Crystal record: CrCoAl (I4mm)

This crystal was modelled from CrMnAl (I4mm) by replacing Mn by Co.

How was it computed?
Structure relaxed by r2SCAN in the program VASP. Also run on that structure: RPA@r2SCAN (VASP). Relaxed separately: PBEsol (VASP) and the machine-learned potential MACE-MPA-0.

Computing times, on virtual CPUs of a shared AMD EPYC server
Method | k-points | One run
r2SCAN (VASP) | 14×14×14 | 3.8 min on 1 CPU
PBEsol (VASP) | 14×14×14 | 46 s on 1 CPU
RPA@r2SCAN (VASP) | n/a | 44 min on 16 CPUs
MACE-MPA-0 | n/a | under 1 s on 1 CPU
One run is the wall time to compute the 3-atom cell from scratch, at fixed geometry with those k-points, plus any analysis of its bands, orbitals and charges, which differs between methods. The RPA's time for a cell covers about twenty starts of its program, on the primitive cell and several k-meshes, which count as one run.

The properties listed below are for a state with no moment on Co or Cr. The RPA's numerical error is about 5 meV per atom in a crystal with a clear gap and 15 in one without, or at times three times that, so it doesn't resolve smaller differences. Its formation energies count from magnetic elements whose own energies can be 0.1 to 0.2 eV per atom off. The Fermi velocity is from interpolated bands, which at times puts it 10 to 20% too low. The density of states is a broadened average over interpolated bands, and can be 20% or more from the value at the Fermi level itself.

Where are the atoms?
Tetragonal, I4mm (No. 107), with a = 2.647 Å, c = 9.863 Å
Al 2a (0, 0, 0.311)
Cr 2a (0, 0, 0.995)
Co 2a (0, 0, 0.649)

What does the calculation predict?
Property | r2SCAN | PBEsol | RPA@r2SCAN | MACE-MPA-0
Formation energy (eV/atom) | −0.023 | −0.195 | −0.141 | −0.175
Volume per atom (Å³) | 11.52 | 11.48 | n/a | 11.77
Bulk modulus (GPa) | 212 | 206 | n/a | 136
Density of states at E_F (states/eV per atom) | 0.96 | 0.97 | n/a | n/a
Shear modulus (GPa) | 121 | 121 | n/a | 73
Debye temperature from elasticity (K) | 625 | 624 | n/a | 489
Highest phonon at Γ (cm⁻¹) | n/a | 369 | n/a | 306
Mean Fermi velocity (10⁵ m/s) | 1.5 | 1.6 | n/a | n/a

It has no band gap in r2SCAN, and the states at the Fermi level are mainly Cr d and Co d. The hybrid HSE06 in the program VASP has no result, as it failed a test of convergence.

What is known of its stability?
At 0 K, PBEsol finds no imaginary vibration at the zone centre.